Relaxed structures: CuI

Biaxial strain was applied to CuI in the (111) plane. Positive strain is tensile. The atoms and the rest of the lattice relaxed, so that the only stress is the imposed one.

CuI (F-43m), relaxed in r2SCAN (GPAW):
{"group": "F-43m", "cell": {"a": 6.054}, "sites": [["Cu", "4c", 0.25, 0.25, 0.25], ["I", "4a", 0, 0, 0]]}

CuI (F-43m), relaxed in PBEsol+D3 (SIESTA):
{"group": "F-43m", "cell": {"a": 5.883}, "sites": [["Cu", "4c", 0.25, 0.25, 0.25], ["I", "4a", 0, 0, 0]]}

CuI (F-43m), -0.75% biaxial strain in the (111) plane, relaxed in PBEsol (VASP):
{"group": "R3m", "cell": {"a": 4.171, "c": 10.357}, "sites": [["Cu", "3a", 0, 0, 0.2489], ["I", "3a", 0, 0, 0.0011]]}

CuI (F-43m), -0.75% biaxial strain in the (111) plane, relaxed in r2SCAN (GPAW):
{"group": "R3m", "cell": {"a": 4.249, "c": 10.55}, "sites": [["Cu", "3a", 0, 0, 0.2489], ["I", "3a", 0, 0, 0.0011]]}

CuI (F-43m), -0.75% biaxial strain in the (111) plane, relaxed in PBEsol+D3 (SIESTA):
{"group": "R3m", "cell": {"a": 4.129, "c": 10.279}, "sites": [["Cu", "3a", 0, 0, 0.7515], ["I", "3a", 0, 0, 0.9985]]}

CuI (F-43m), -1.5% biaxial strain in the (111) plane, relaxed in PBEsol (VASP):
{"group": "R3m", "cell": {"a": 4.139, "c": 10.425}, "sites": [["Cu", "3a", 0, 0, 0.2478], ["I", "3a", 0, 0, 0.0022]]}

CuI (F-43m), -1.5% biaxial strain in the (111) plane, relaxed in r2SCAN (GPAW):
{"group": "R3m", "cell": {"a": 4.216, "c": 10.617}, "sites": [["Cu", "3a", 0, 0, 0.7522], ["I", "3a", 0, 0, 0.9978]]}

CuI (F-43m), -1.5% biaxial strain in the (111) plane, relaxed in PBEsol+D3 (SIESTA):
{"group": "R3m", "cell": {"a": 4.098, "c": 10.371}, "sites": [["Cu", "3a", 0, 0, 0.7529], ["I", "3a", 0, 0, 0.9971]]}

CuI (F-43m), -2.25% biaxial strain in the (111) plane, relaxed in PBEsol (VASP):
{"group": "R3m", "cell": {"a": 4.108, "c": 10.492}, "sites": [["Cu", "3a", 0, 0, 0.7533], ["I", "3a", 0, 0, 0.9967]]}

CuI (F-43m), -2.25% biaxial strain in the (111) plane, relaxed in r2SCAN (GPAW):
{"group": "R3m", "cell": {"a": 4.184, "c": 10.684}, "sites": [["Cu", "3a", 0, 0, 0.2467], ["I", "3a", 0, 0, 0.0033]]}

CuI (F-43m), -2.25% biaxial strain in the (111) plane, relaxed in PBEsol+D3 (SIESTA):
{"group": "R3m", "cell": {"a": 4.067, "c": 10.46}, "sites": [["Cu", "3a", 0, 0, 0.2457], ["I", "3a", 0, 0, 0.0043]]}

CuI (F-43m), -2.25% biaxial strain in the (111) plane, other dimensions held, relaxed in PBEsol (VASP):
{"group": "R3m", "cell": {"a": 4.108, "c": 10.293}, "sites": [["Cu", "3a", 0, 0, 0.7519], ["I", "3a", 0, 0, 0.9981]]}

CuI (F-43m), -2.25% biaxial strain in the (111) plane, other dimensions held, relaxed in r2SCAN (GPAW):
{"group": "R3m", "cell": {"a": 4.184, "c": 10.485}, "sites": [["Cu", "3a", 0, 0, 0.2481], ["I", "3a", 0, 0, 0.0019]]}

CuI (F-43m), -2.25% biaxial strain in the (111) plane, other dimensions held, relaxed in PBEsol+D3 (SIESTA):
{"group": "R3m", "cell": {"a": 4.067, "c": 10.191}, "sites": [["Cu", "3a", 0, 0, 0.2479], ["I", "3a", 0, 0, 0.0021]]}
